Relaxed structures: Pd2B

A uniaxial stress strained Pd2B along [001]. Positive strain is tensile. The atoms and the rest of the lattice relaxed, so that the only stress is the imposed one.

Pd2B (Pnnm), relaxed in HSEsol:
{"group": "Pnnm", "cell": {"a": 4.675, "b": 5.094, "c": 3.083}, "sites": [["B", "2a", 0, 0, 0], ["Pd", "4g", 0.2472, 0.844, 0.5]]}

Pd2B (Pnnm), -1% uniaxial strain along [001], relaxed in r2SCAN:
{"group": "Pnnm", "cell": {"a": 4.725, "b": 5.156, "c": 3.115}, "sites": [["B", "2a", 0, 0, 0], ["Pd", "4g", 0.2461, 0.8439, 0.5]]}

Pd2B (Pnnm), -1% uniaxial strain along [001], relaxed in PBEsol:
{"group": "Pnnm", "cell": {"a": 4.715, "b": 5.102, "c": 3.085}, "sites": [["B", "2a", 0, 0, 0], ["Pd", "4g", 0.2487, 0.8445, 0.5]]}

Pd2B (Pnnm), -1% uniaxial strain along [001], relaxed in HSE06:
{"group": "Pnnm", "cell": {"a": 4.735, "b": 5.153, "c": 3.076}, "sites": [["B", "2a", 0, 0, 0], ["Pd", "4g", 0.2461, 0.8434, 0.5]]}

Pd2B (Pnnm), -1% uniaxial strain along [001], relaxed in HSEsol:
{"group": "Pnnm", "cell": {"a": 4.692, "b": 5.111, "c": 3.052}, "sites": [["B", "2a", 0, 0, 0], ["Pd", "4g", 0.2484, 0.8442, 0.5]]}

Pd2B (Pnnm), +1% uniaxial strain along [001], relaxed in r2SCAN:
{"group": "Pnnm", "cell": {"a": 4.698, "b": 5.115, "c": 3.178}, "sites": [["B", "2a", 0, 0, 0], ["Pd", "4g", 0.2439, 0.8436, 0.5]]}

Pd2B (Pnnm), +1% uniaxial strain along [001], relaxed in PBEsol:
{"group": "Pnnm", "cell": {"a": 4.689, "b": 5.062, "c": 3.147}, "sites": [["B", "2a", 0, 0, 0], ["Pd", "4g", 0.2461, 0.8444, 0.5]]}

Pd2B (Pnnm), +1% uniaxial strain along [001], relaxed in HSE06:
{"group": "Pnnm", "cell": {"a": 4.708, "b": 5.114, "c": 3.138}, "sites": [["B", "2a", 0, 0, 0], ["Pd", "4g", 0.2436, 0.8429, 0.5]]}

Pd2B (Pnnm), +1% uniaxial strain along [001], relaxed in HSEsol:
{"group": "Pnnm", "cell": {"a": 4.662, "b": 5.074, "c": 3.114}, "sites": [["B", "2a", 0, 0, 0], ["Pd", "4g", 0.2459, 0.8438, 0.5]]}

Pd2B (Pnnm), +2% uniaxial strain along [001], relaxed in r2SCAN:
{"group": "Pnnm", "cell": {"a": 4.686, "b": 5.095, "c": 3.209}, "sites": [["B", "2a", 0, 0, 0], ["Pd", "4g", 0.243, 0.8433, 0.5]]}

Pd2B (Pnnm), +2% uniaxial strain along [001], relaxed in PBEsol:
{"group": "Pnnm", "cell": {"a": 4.678, "b": 5.04, "c": 3.178}, "sites": [["B", "2a", 0, 0, 0], ["Pd", "4g", 0.245, 0.8443, 0.5]]}

Pd2B (Pnnm), +2% uniaxial strain along [001], relaxed in HSE06:
{"group": "Pnnm", "cell": {"a": 4.718, "b": 5.072, "c": 3.169}, "sites": [["B", "2a", 0, 0, 0], ["Pd", "4g", 0.2413, 0.8419, 0.5]]}

Pd2B (Pnnm), +2% uniaxial strain along [001], relaxed in HSEsol:
{"group": "Pnnm", "cell": {"a": 4.655, "b": 5.049, "c": 3.145}, "sites": [["B", "2a", 0, 0, 0], ["Pd", "4g", 0.2446, 0.8435, 0.5]]}

Pd2B (Pnnm), +2% uniaxial strain along [001], other dimensions held, relaxed in r2SCAN:
{"group": "Pnnm", "cell": {"a": 4.712, "b": 5.134, "c": 3.209}, "sites": [["B", "2a", 0, 0, 0], ["Pd", "4g", 0.2418, 0.8426, 0.5]]}

Pd2B (Pnnm), +2% uniaxial strain along [001], other dimensions held, relaxed in PBEsol:
{"group": "Pnnm", "cell": {"a": 4.701, "b": 5.082, "c": 3.178}, "sites": [["B", "2a", 0, 0, 0], ["Pd", "4g", 0.244, 0.8435, 0.5]]}

Pd2B (Pnnm), +2% uniaxial strain along [001], other dimensions held, relaxed in HSE06:
{"group": "Pnnm", "cell": {"a": 4.721, "b": 5.133, "c": 3.169}, "sites": [["B", "2a", 0, 0, 0], ["Pd", "4g", 0.2407, 0.8414, 0.5]]}

Pd2B (Pnnm), +2% uniaxial strain along [001], other dimensions held, relaxed in HSEsol:
{"group": "Pnnm", "cell": {"a": 4.675, "b": 5.094, "c": 3.145}, "sites": [["B", "2a", 0, 0, 0], ["Pd", "4g", 0.2436, 0.8429, 0.5]]}
